Relaxed structures: Ga3PAs2

A uniaxial stress strained Ga3PAs2 along [001]. Positive strain is tensile. The atoms and the rest of the lattice relaxed, so that the only stress is the imposed one.

Ga3PAs2 (Imm2), -0.75% uniaxial strain along [001], relaxed in PBE:
{"group": "Imm2", "cell": {"a": 4.014, "b": 12.041, "c": 5.619}, "sites": [["As", "4d", 0, 0.1661, 0.7505], ["Ga", "2a", 0, 0, 0.0115], ["Ga", "4d", 0, 0.3381, 0.9942], ["P", "2b", 0, 0.5, 0.7491]]}

Ga3PAs2 (Imm2), -1.5% uniaxial strain along [001], relaxed in PBE:
{"group": "Imm2", "cell": {"a": 4.024, "b": 12.069, "c": 5.577}, "sites": [["As", "4d", 0, 0.1661, 0.7505], ["Ga", "2a", 0, 0, 0.0115], ["Ga", "4d", 0, 0.3381, 0.9942], ["P", "2b", 0, 0.5, 0.749]]}

Ga3PAs2 (Imm2), -2.25% uniaxial strain along [001], relaxed in PBE:
{"group": "Imm2", "cell": {"a": 4.033, "b": 12.097, "c": 5.534}, "sites": [["As", "4d", 0, 0.1661, 0.7505], ["Ga", "2a", 0, 0, 0.0115], ["Ga", "4d", 0, 0.3381, 0.9942], ["P", "2b", 0, 0.5, 0.749]]}

Ga3PAs2 (Imm2), -2.25% uniaxial strain along [001], other dimensions held, relaxed in PBE:
{"group": "Imm2", "cell": {"a": 4.005, "b": 12.014, "c": 5.534}, "sites": [["As", "4d", 0, 0.1661, 0.7506], ["Ga", "2a", 0, 0, 0.0115], ["Ga", "4d", 0, 0.3381, 0.9942], ["P", "2b", 0, 0.5, 0.7489]]}
